Relaxed structures: TiV3O8

In TiV3O8, one V atom in 9 (site 1 of 3) was replaced by Al, Fe or Ta. All runs used one cell of 36 atoms, in which the atoms and the lattice relaxed.

TiV3O8 (P1), spin-polarized, relaxed in r2SCAN:
36
Lattice="1.8543 -3.6963 -6.1702 -4.1523 1.849 -6.1578 6.0048 5.5434 -0.0127" pbc="T T T"
O 0.099 0.001 -10.159
O 3.867 3.696 -10.066
V 1.825 -0.001 -9.733
O 2.265 1.847 -9.743
V 1.824 3.695 -9.733
V -1.782 0.001 -9.609
V 4.224 1.848 -9.622
O -1.58 0.001 -7.963
O 4.426 1.848 -7.975
O 1.699 -0.001 -7.934
O 1.698 3.696 -7.934
Ti 1.893 0 -6.177
Ti -4.113 1.849 -6.165
Ti 1.893 3.696 -6.177
O 3.951 0 -6.084
O -2.054 1.849 -6.071
V 4.314 1.848 -6.059
O 3.951 3.696 -6.084
V -1.691 0.001 -6.046
V -1.692 3.698 -6.046
O 2.275 -1.848 -5.784
O 2.275 1.848 -5.784
O 2.274 5.544 -5.785
O 6.099 1.847 -5.657
O 0.094 0 -5.645
O 0.093 3.696 -5.645
O 4.251 1.849 -4.001
O 4.25 5.545 -4.001
O 2.014 0 -3.895
O 2.013 3.696 -3.895
V -0.029 -0.001 -3.562
O 0.411 1.848 -3.573
O 6.417 3.695 -3.585
V 2.37 1.848 -3.451
O -0.155 0 -1.764
O 2.572 1.848 -1.805

TiV3O8 (started in P1), spin-polarized, relaxed in PBEsol (doubtful: it relaxed to a cell whose proportions differ from the given one's by over 8%):
{"group": "Cm", "cell": {"a": 11.939, "b": 3.705, "c": 6.375, "beta": 107.09}, "sites": [["O", "2a", 0.0553, 0, 0.2857], ["O", "2a", 0.0575, 0.5, 0.5842], ["O", "2a", 0.1352, 0, 0.9176], ["O", "2a", 0.248, 0, 0.6444], ["O", "2a", 0.3222, 0.5, 0.9815], ["O", "2a", 0.3321, 0, 0.2867], ["O", "2a", 0.4275, 0.5, 0.6269], ["O", "2a", 0.4537, 0, 0.9328], ["Ti", "2a", 0.4939, 0.5, 0.9982], ["V", "2a", 0.0916, 0, 0.5797], ["V", "2a", 0.2933, 0, 0.9887], ["V", "2a", 0.3898, 0, 0.5657]]}

Al substituting for V (site 1 of 3) in TiV3O8 (P1), 1 in 9, spin-polarized, relaxed in PBEsol (doubtful: it relaxed to a cell whose proportions differ from the given one's by over 8%):
36
Lattice="1.8479 -3.6787 -6.1069 -4.1208 1.8397 -6.0893 5.9682 5.5178 -0.018" pbc="T T T"
O 0.073 0.006 -10.042
O 3.898 3.662 -9.889
O 2.275 1.839 -9.704
V 1.816 -0.015 -9.611
V 4.265 1.853 -9.557
V 1.825 3.69 -9.623
V -1.758 -0.011 -9.502
O 4.411 1.827 -7.872
O 1.677 3.64 -7.855
O -1.567 -0.004 -7.836
O 1.668 0.038 -7.844
Ti 1.896 -0.003 -6.078
Ti 1.905 3.679 -6.094
V -1.687 0.011 -5.958
O 3.907 0.004 -5.998
O -2.02 1.841 -6.009
V 4.316 1.838 -6.03
V -1.672 3.679 -6.014
O 3.918 3.673 -6.027
O 2.271 -1.846 -5.716
O 2.269 1.841 -5.677
O 2.26 5.522 -5.726
O 6.059 1.83 -5.617
O 0.074 3.691 -5.601
O 0.082 -0.006 -5.531
O 4.203 1.837 -3.951
O 4.154 5.512 -3.986
O 1.995 -0.005 -3.8
O 2.029 3.698 -3.826
Al 0.022 -0.004 -3.596
O 0.403 1.881 -3.571
O 6.382 3.635 -3.591
V 2.359 1.845 -3.445
O -0.124 0.001 -1.792
O 2.545 1.859 -1.756
Ti 0.054 0.002 -0.104

Fe substituting for V (site 1 of 3) in TiV3O8 (P1), 1 in 9, spin-polarized, relaxed in r2SCAN:
36
Lattice="1.8839 -3.6696 -6.2149 -4.1748 1.826 -6.1833 6.0617 5.499 -0.0221" pbc="T T T"
O 0.158 0.009 -10.203
O 4.063 3.607 -10.092
O 2.376 1.836 -9.85
V 1.867 3.673 -9.828
V -1.709 -0.018 -9.655
V 1.892 0.009 -9.714
V 4.363 1.848 -9.667
O -1.532 0.003 -8.02
O 1.728 0.031 -7.992
O 4.543 1.823 -8.048
O 1.639 3.569 -7.99
Ti 1.868 3.656 -6.278
O 3.967 3.626 -6.182
V -1.729 -0.003 -6.071
Ti 1.892 -0.003 -6.136
O 3.97 0.019 -6.141
O -2.055 1.827 -6.1
V 4.341 1.83 -6.029
V -1.676 3.639 -6.035
O 2.293 5.489 -5.935
O 2.315 -1.837 -5.781
O 2.269 1.825 -5.794
O 0.088 -0.04 -5.725
O 6.155 1.824 -5.675
O 0.096 3.699 -5.651
O 4.252 1.851 -4.073
O 4.163 5.426 -4.1
O 2.088 -0.007 -3.935
O 2.045 3.71 -3.87
Fe -0.01 -0.005 -3.595
O 0.452 1.909 -3.633
O 6.555 3.571 -3.613
V 2.413 1.849 -3.443
O 2.61 1.838 -1.805
O -0.217 0.056 -1.75
Ti -0.005 0 -0.047

Fe substituting for V (site 1 of 3) in TiV3O8 (P1), 1 in 9, spin-polarized, relaxed in PBEsol (doubtful: it relaxed to a cell whose proportions differ from the given one's by over 8%):
36
Lattice="1.8674 -3.6875 -6.1213 -4.1347 1.8425 -6.0936 6.0043 5.5324 -0.027" pbc="T T T"
O 0.11 -0.002 -10.049
O 3.928 3.659 -9.923
O 2.303 1.838 -9.756
V -1.76 0.002 -9.551
V 1.84 0.001 -9.623
V 4.304 1.847 -9.566
V 1.85 3.684 -9.628
O -1.575 0.006 -7.866
O 1.727 0.041 -7.859
O 4.451 1.828 -7.894
O 1.714 3.613 -7.866
Ti 1.919 0.003 -6.076
Ti -4.075 1.847 -6.118
Ti 1.925 3.686 -6.096
V -1.681 0.001 -6.023
O 3.951 0.003 -6.027
O -2.039 1.846 -5.998
V 4.355 1.839 -6.016
V -1.662 3.689 -6.031
O 3.947 3.678 -6.046
O 2.284 5.526 -5.792
O 2.303 -1.838 -5.688
O 2.3 1.842 -5.674
O 0.079 -0.011 -5.629
O 6.09 1.84 -5.624
O 0.082 3.698 -5.635
O 4.24 1.852 -3.961
O 4.107 5.521 -4.02
O 2.13 0.001 -3.834
O 2.052 3.713 -3.843
O 0.437 1.939 -3.607
O 6.448 3.597 -3.61
Fe -0.019 0.001 -3.54
V 2.369 1.838 -3.463
O 2.538 1.851 -1.765
O -0.183 0.045 -1.716

Fe substituting for V (site 1 of 3) in TiV3O8 (P1), 1 in 9, spin-polarized, relaxed in HSE06:
36
Lattice="1.8826 -3.6645 -6.2242 -4.1872 1.8401 -6.207 6.0496 5.4823 -0.0192" pbc="T T T"
O 0.195 0.05 -10.192
O 4.026 3.581 -10.137
O 2.375 1.822 -9.87
V 1.857 3.667 -9.879
V -1.751 -0.02 -9.661
V 1.856 0.014 -9.702
V 4.345 1.832 -9.686
O -1.534 -0.012 -8.055
O 4.552 1.854 -8.108
O 1.728 0.049 -8.022
O 1.609 3.534 -8.033
Ti 1.837 3.643 -6.338
O 3.932 0.087 -6.189
O 3.937 3.612 -6.202
Ti 1.88 -0.005 -6.099
V -1.76 0.067 -6.067
O -2.059 1.764 -6.135
V 4.304 1.857 -5.988
V -1.668 3.718 -6.048
O 2.274 5.475 -5.997
O 2.339 -1.843 -5.8
O 2.24 1.825 -5.797
O 0.078 -0.062 -5.734
O 6.141 1.806 -5.681
O 0.129 3.683 -5.654
O 4.253 1.842 -4.091
O 4.136 5.427 -4.129
O 2.05 -0.013 -3.97
O 2.045 3.731 -3.835
Fe -0.01 -0.003 -3.604
O 0.431 1.944 -3.614
O 6.538 3.532 -3.601
V 2.391 1.859 -3.434
O 2.619 1.821 -1.835
O -0.215 0.055 -1.745
Ti 6.033 5.47 -0.074

Ta substituting for V (site 1 of 3) in TiV3O8 (P1), 1 in 9, spin-polarized, relaxed in r2SCAN:
36
Lattice="1.8702 -3.7238 -6.2128 -4.1792 1.8602 -6.1961 6.0508 5.5854 -0.0151" pbc="T T T"
Ti -2.281 -1.862 -12.323
O 0.126 -0.02 -10.246
O 3.902 3.704 -10.144
V 1.856 0.033 -9.82
O 2.268 1.86 -9.808
V 1.844 3.683 -9.795
V -1.737 -0.023 -9.686
V 4.219 1.85 -9.66
O -1.554 -0.021 -8.041
O 1.742 -0.014 -7.992
O 4.443 1.858 -8.024
O 1.711 3.712 -7.986
Ti 1.941 -0.002 -6.251
Ti 1.907 3.719 -6.232
V -1.728 -0.002 -6.12
O 3.965 -0.003 -6.124
O -2.084 1.854 -6.141
V 4.334 1.869 -6.084
V -1.695 3.716 -6.086
O 3.964 3.731 -6.143
O 2.271 5.588 -5.866
O 2.297 -1.863 -5.788
O 2.294 1.858 -5.837
O 0.1 -0.007 -5.694
O 6.136 1.87 -5.668
O 0.103 3.724 -5.682
O 4.207 5.585 -4.08
O 4.288 1.877 -4.036
O 2.07 0.006 -3.892
O 2.033 3.733 -3.931
Ta -0.023 0.001 -3.565
O 0.461 1.88 -3.599
O 6.508 3.705 -3.589
V 2.44 1.892 -3.471
O 2.622 1.884 -1.829
O -0.241 0.032 -1.695

Ta substituting for V (site 1 of 3) in TiV3O8 (P1), 1 in 9, spin-polarized, relaxed in PBEsol (doubtful: it relaxed to a cell whose proportions differ from the given one's by over 8%):
36
Lattice="1.8654 -3.7342 -6.1344 -4.1446 1.8672 -6.1117 6.01 5.6014 -0.0227" pbc="T T T"
Ti -2.214 -1.861 -12.148
O 0.113 -0.022 -10.083
O 3.907 3.714 -9.98
V 1.867 0.033 -9.699
O 2.238 1.862 -9.712
V 1.859 3.697 -9.692
V -1.704 -0.016 -9.614
V 4.183 1.854 -9.583
O -1.585 -0.006 -7.9
O 1.763 -0.006 -7.891
O 4.379 1.859 -7.898
O 1.738 3.717 -7.886
V -1.73 -0.004 -6.107
Ti 1.949 -0.001 -6.145
V 4.309 1.874 -6.059
V -1.664 3.737 -6.054
Ti 1.941 3.728 -6.141
O 3.963 -0.014 -6.026
O -2.07 1.878 -6.021
O 3.976 3.736 -6.048
O 2.272 5.6 -5.756
O 2.294 -1.863 -5.688
O 0.086 0.005 -5.652
O 2.303 1.863 -5.732
O 6.091 1.864 -5.61
O 0.1 3.729 -5.619
O 4.24 1.884 -3.974
O 4.155 5.606 -4.018
O 2.067 0.008 -3.836
O 2.053 3.746 -3.849
O 0.444 1.891 -3.581
O 6.439 3.715 -3.587
Ta -0.026 0.001 -3.542
V 2.439 1.895 -3.469
O 2.587 1.882 -1.772
O -0.224 0.033 -1.666
